Magnetic moments of CaCr2GeO6 (Cc)

The starting structure is that of CaAl2SiO6 (Cc), with Al replaced by Cr, and Si replaced by Ge.

VASP relaxed the atoms and the lattice in PBE+U, with PBE PAW potentials (O, Ca_pv, Cr_pv, Ge_d), a 520 eV cutoff, Gaussian smearing of 0.05 eV, U = 3.7 eV on Cr d and 4×4×5 k-points along the computed cell's own vectors. r2SCAN was run once at that geometry, with no U, from the same starting spins. Its potential for Cr has the 3p shell in the core. The spins are collinear and spin–orbit coupling is left out, so no moment has an orbital part. An atom's moment is the part within a sphere round it, so the atoms' moments needn't add up to the cell's. In a test, such moments on V to Ni lay typically 0.2 to 0.4 μB from measured ordered moments. In a test, a search of spin orders like the one below ended with antiparallel spins for three in four known antiferromagnets, and with parallel ones for seven in eight ferromagnets.

Computing times, on virtual CPUs of a shared server
Method | k-points | Work | Runs | Total CPU time
PBE+U (VASP) | 4×4×5 | 1 cell of 20 atoms, relaxed | 4 | 2.1 h
r2SCAN (VASP) | 4×4×5 | 1 cell of 20 atoms, fixed geometry | 1 | 53 min
A total includes any relaxation, mostly from another method's geometry, and further runs for band edges, spin states, other properties or references, whose cells and meshes can differ.

The atoms moved far, or the cell changed much in shape, as it relaxed. So its bonds may not be those of the starting structure. The PBE+U formation energy is against the pure elements, each relaxed by the same method but with no U on Cr. It includes the fitted corrections of Wang et al. (2021) that the Materials Project uses: −0.687 eV for each O and −1.999 eV for each Cr. In a test on known compounds, such values lay typically 0.05 eV per atom from measured enthalpies, and over 0.18 in one case of ten. It doesn't show whether the crystal is stable against other compounds.

The crystal is monoclinic, Cc (No. 9), with a = 10.167 Å, b = 8.768 Å, c = 5.153 Å, β = 90.2°. These and the sites are of the conventional cell, and the computed one has 20 atoms.

Element | Site | Position | Spin moment in PBE+U (μB) | Spin moment in r2SCAN (μB)
O | 4a | 0.1096, 0.0653, 0.5458 | −0.04 | 0.00
O | 4a | 0.3555, 0.7133, 0.4192 | −0.02 | −0.01
O | 4a | 0.3647, 0.0230, 0.5838 | −0.04 | −0.01
O | 4a | 0.3978, 0.4035, 0.3732 | −0.02 | 0.00
O | 4a | 0.1297, 0.2338, 0.0927 | −0.02 | 0.00
O | 4a | 0.1563, 0.4657, 0.4653 | 0.01 | 0.01
Ca | 4a | 0.4966, 0.1546, 0.2562 | 0.01 | 0.02
Cr | 4a | 0.2500, 0.0923, 0.8598 | 2.95 | 2.88
Cr | 4a | 0.4960, 0.5868, 0.2352 | 2.96 | 2.91
Ge | 4a | 0.2437, 0.3904, 0.1688 | 0.01 | 0.02

Property | Method and value
Net spin moment of the 20-atom cell | PBE+U gives 12.00 μB, r2SCAN gives 12.00 μB
Formation energy | PBE+U gives −2.435 eV/atom
Volume | PBE+U gives 11.48 Å³ per atom

In PBE+U the state given has parallel spins, and a gap at the computed k-points. Its spins started with sizes of 4 μB on Cr. The crystal was first relaxed from a start with parallel spins, and two other patterns of signs were then tried at that geometry. The first state is the one given. The nearest other had antiparallel spins that cancel, and lay within 1 meV per atom of Cr of it, above or below. So small a difference leaves the true order open. The relaxation kept the symmetry of the atoms and their starting spins. Any distortions of under 0.02 Å were then averaged out.